TaNbW2Si8 (Cmmm)

This crystal was derived from TaNbW2Si8 (Cmm2; itself made from WSi2 by substitution) by rearranging the Nb and W atoms into a pattern of space group Cmmm.

How was it computed?
GPAW relaxed the cell in PBEsol, with GPAW's PBE PAW data sets, plane waves to 500 eV, Gaussian smearing of 0.1 eV. A copy was also relaxed with the machine-learned potential PET-OMAD-S.

Computing times, on virtual CPUs of a shared server
Method | k-points | One run
PBEsol (GPAW) | 8×8×2 | 4.1 min on 8 CPUs
LAK (VASP) | 8×8×2 | not given
PET-OMAD-S | n/a | under 1 s on 1 CPU
One run is the wall time to compute the 24-atom cell from scratch, at fixed geometry with those k-points, plus any analysis of its bands, orbitals and charges, which differs between methods.

The density of states is a broadened average over interpolated bands, and can be 20% or more from the value at the Fermi level itself. The k-mesh alone can make changes of about 3% in the density of states, so its trend here is hardly resolved.

Where are the atoms?
The crystal is orthorhombic, Cmmm (No. 65), with a = 4.577 Å, b = 7.984 Å, c = 18.288 Å. Its sites are Si 8n (0, 0.333, 0.1264), 8n (0, 0.334, 0.3748), 8n (0, 0.166, 0.2512), 4j (0, 0.167, 1/2), 4i (0, 0.167, 0); Nb 4k (0, 0, 0.1264); W 4k (0, 0, 0.3754), 4l (0, 1/2, 0.2522); Ta 2c (0, 1/2, 1/2), 2b (0, 1/2, 0).

What is known of its stability?
At 0 K, PET-OMAD-S finds no imaginary vibration at the zone centre. In PBEsol another ordering, of space group Cmmm, lies 3 meV/atom lower.

What does the calculation predict?
Formation energy (eV/atom): PBEsol gives −0.489, PET-OMAD-S gives −0.484
Volume per atom (Å³): PBEsol gives 13.92, PET-OMAD-S gives 13.88
Bulk modulus (GPa): PET-OMAD-S gives 190
Density of states within 0.4 eV of E_F (states/eV per atom): PBEsol gives 0.25

It has no band gap in PBEsol, and the states at the Fermi level are mainly W d and Ta d.